Relaxed structures: AlP

In AlP, every Al atom was replaced by B or In. Each began in the structure of AlP, and the atoms and the lattice relaxed within its symmetry.

AlP (P42/mnm), relaxed in BLYP (our DFT code):
{"group": "P4_2/mnm", "cell": {"a": 6.764, "c": 3.94}, "sites": [["Al", "4f", 0.1733, 0.1733, 0], ["P", "4g", 0.1851, 0.8149, 0]]}

AlP (P42/mnm), relaxed in r2SCANh (our DFT code):
{"group": "P4_2/mnm", "cell": {"a": 6.634, "c": 3.893}, "sites": [["Al", "4f", 0.1722, 0.1722, 0], ["P", "4g", 0.1871, 0.8129, 0]]}

BP (P42/mnm), relaxed in BLYP (our DFT code):
{"group": "P4_2/mnm", "cell": {"a": 5.628, "c": 3.235}, "sites": [["B", "4f", 0.1781, 0.1781, 0], ["P", "4g", 0.1808, 0.8192, 0]]}

BP (P42/mnm), relaxed in r2SCANh (our DFT code):
{"group": "P4_2/mnm", "cell": {"a": 5.541, "c": 3.193}, "sites": [["B", "4f", 0.1784, 0.1784, 0], ["P", "4g", 0.1807, 0.8193, 0]]}

BP (P42/mnm), relaxed in LDA (CP2K):
{"group": "P4_2/mnm", "cell": {"a": 5.492, "c": 3.168}, "sites": [["B", "4f", 0.1784, 0.1784, 0], ["P", "4g", 0.1809, 0.8191, 0]]}

InP (P42/mnm), relaxed in BLYP (our DFT code):
{"group": "P4_2/mnm", "cell": {"a": 7.419, "c": 4.289}, "sites": [["In", "4f", 0.1785, 0.1785, 0], ["P", "4g", 0.1799, 0.8201, 0]]}

InP (P42/mnm), relaxed in r2SCANh (our DFT code):
{"group": "P4_2/mnm", "cell": {"a": 7.184, "c": 4.176}, "sites": [["In", "4f", 0.1777, 0.1777, 0], ["P", "4g", 0.1817, 0.8183, 0]]}
